Computed properties of Sn4S3Se5 (Pm)

The starting structure is that of SnSe2 (P-3m1), with 3/8 of the Se replaced by S in one ordered arrangement.

The geometry is from PBE+D3(BJ) (GPAW, 550 eV cutoff) under symmetry constraints. Single-point runs followed with the hybrid HSE03 (VASP). Values from the machine-learned potential PET-OMAD-S+D3(BJ) follow a separate relaxation.

Computing times, on virtual CPUs of a shared server
Method | k-points | One run
PBE+D3(BJ) (GPAW) | 4×7×2 | 2.4 min on 4 CPUs
r2SCAN+D3(BJ) (VASP) | 4×7×2 | not given
HSE03 (VASP) | 3×4×1 | not given
PET-OMAD-S+D3(BJ) | n/a | under 1 s on 1 CPU
One run is the wall time to compute the 12-atom cell from scratch, at fixed geometry with those k-points, plus any analysis of its bands, orbitals and charges, which differs between methods.

The HSE03 k-mesh misses a band edge, which was reached by a step of 0.20 eV along the PBE+D3(BJ) bands. The formation energy's elemental references include the S8 molecule.

data_Sn4S3Se5
_symmetry_space_group_name_H-M 'Pm'
_symmetry_Int_Tables_number 6
_cell_length_a 5.944
_cell_length_b 3.772
_cell_length_c 13.047
_cell_angle_alpha 90
_cell_angle_beta 90.37
_cell_angle_gamma 90
loop_
_atom_site_label
_atom_site_fract_x
_atom_site_fract_y
_atom_site_fract_z
S1 0.7541 0.5 0.0866
S2 0.7534 0 0.3306
S3 0.2437 0.5 0.4157
Se1 0.2715 0 0.1703
Se2 0.7272 0.5 0.5785
Se3 0.2655 0 0.6646
Se4 0.7268 0 0.8356
Se5 0.2659 0.5 0.9182
Sn1 0.9983 0 0.004
Sn2 0.9991 0.5 0.2514
Sn3 0.999 0 0.4952
Sn4 0.9954 0.5 0.7493

Method | Band gap (eV) | Formation energy (eV/atom) | Volume per atom (Å³) | Bulk modulus (GPa)
PBE+D3(BJ) | 0.55 | −0.437 | 24.38 | n/a
HSE03 | 1.04 | n/a | n/a | n/a
PET-OMAD-S+D3(BJ) | n/a | −0.447 | 22.59 | 43

In PBE+D3(BJ) the gap is indirect; the valence edge is mainly Se p; the conduction edge is mainly Sn s and Se p.

At 0 K, PET-OMAD-S+D3(BJ) finds no imaginary vibration in a supercell of 48 atoms.